Relaxed structures: YV2Pd9

One point defect at a time was put into YV2Pd9: Y-on-V antisite; Pd vacancy (site 1 of 4); V-on-Pd antisite (site 3 of 4). The perfect cell has 24 atoms. Its lattice was held, and the atoms relaxed.

YV2Pd9 (P4/mmm), spin-polarized, relaxed in PBEsol:
{"group": "P4/mmm", "cell": {"a": 3.909, "c": 11.732}, "sites": [["Pd", "1c", 0.5, 0.5, 0], ["Pd", "2e", 0, 0.5, 0.5], ["Pd", "2h", 0.5, 0.5, 0.3409], ["Pd", "4i", 0, 0.5, 0.1827], ["V", "2g", 0, 0, 0.3366], ["Y", "1a", 0, 0, 0]]}

A neutral Y-on-V antisite in YV2Pd9 (P4/mmm), 24-atom cell, spin-polarized, relaxed in PBEsol (doubtful: the cell, or its vacuum, may be too small for this result):
{"group": "I4mm", "cell": {"a": 5.529, "c": 23.464}, "sites": [["Pd", "4b", 0, 0.5, 0.1705], ["Pd", "4b", 0, 0.5, 0.3315], ["Pd", "4b", 0, 0.5, 0.498], ["Pd", "8c", 0.2431, 0.2431, 0.7544], ["Pd", "8c", 0.2443, 0.2443, 0.5873], ["Pd", "8c", 0.25, 0.25, 0.4087], ["V", "2a", 0, 0, 0.331], ["V", "2a", 0, 0, 0.6665], ["V", "2a", 0, 0, 0.8334], ["Y", "2a", 0, 0, 0.1694], ["Y", "2a", 0, 0, 0.4989], ["Y", "2a", 0, 0, 0.9993]]}

A neutral Pd vacancy (site 1 of 4) in YV2Pd9 (P4/mmm), 24-atom cell, spin-polarized, relaxed in PBEsol (doubtful: the cell, or its vacuum, may be too small for this result):
{"group": "I4/mmm", "cell": {"a": 5.529, "c": 23.464}, "sites": [["Pd", "2b", 0, 0, 0.5], ["Pd", "4e", 0, 0, 0.1697], ["Pd", "4e", 0, 0, 0.3291], ["Pd", "8f", 0.25, 0.25, 0.25], ["Pd", "16m", 0.2493, 0.2493, 0.4089], ["V", "8g", 0, 0.5, 0.1682], ["Y", "4c", 0, 0.5, 0]]}

A neutral V-on-Pd antisite (site 3 of 4) in YV2Pd9 (P4/mmm), 24-atom cell, spin-polarized, relaxed in PBEsol (doubtful: the cell, or its vacuum, may be too small for this result):
{"group": "I4mm", "cell": {"a": 5.529, "c": 23.464}, "sites": [["Pd", "2a", 0, 0, 0.001], ["Pd", "2a", 0, 0, 0.3291], ["Pd", "2a", 0, 0, 0.4999], ["Pd", "2a", 0, 0, 0.6703], ["Pd", "2a", 0, 0, 0.8291], ["Pd", "8c", 0.2486, 0.2486, 0.2477], ["Pd", "8c", 0.2495, 0.2495, 0.093], ["Pd", "8c", 0.2497, 0.2497, 0.9089], ["V", "2a", 0, 0, 0.1707], ["V", "4b", 0, 0.5, 0.1688], ["V", "4b", 0, 0.5, 0.3318], ["Y", "4b", 0, 0.5, 0.0001]]}
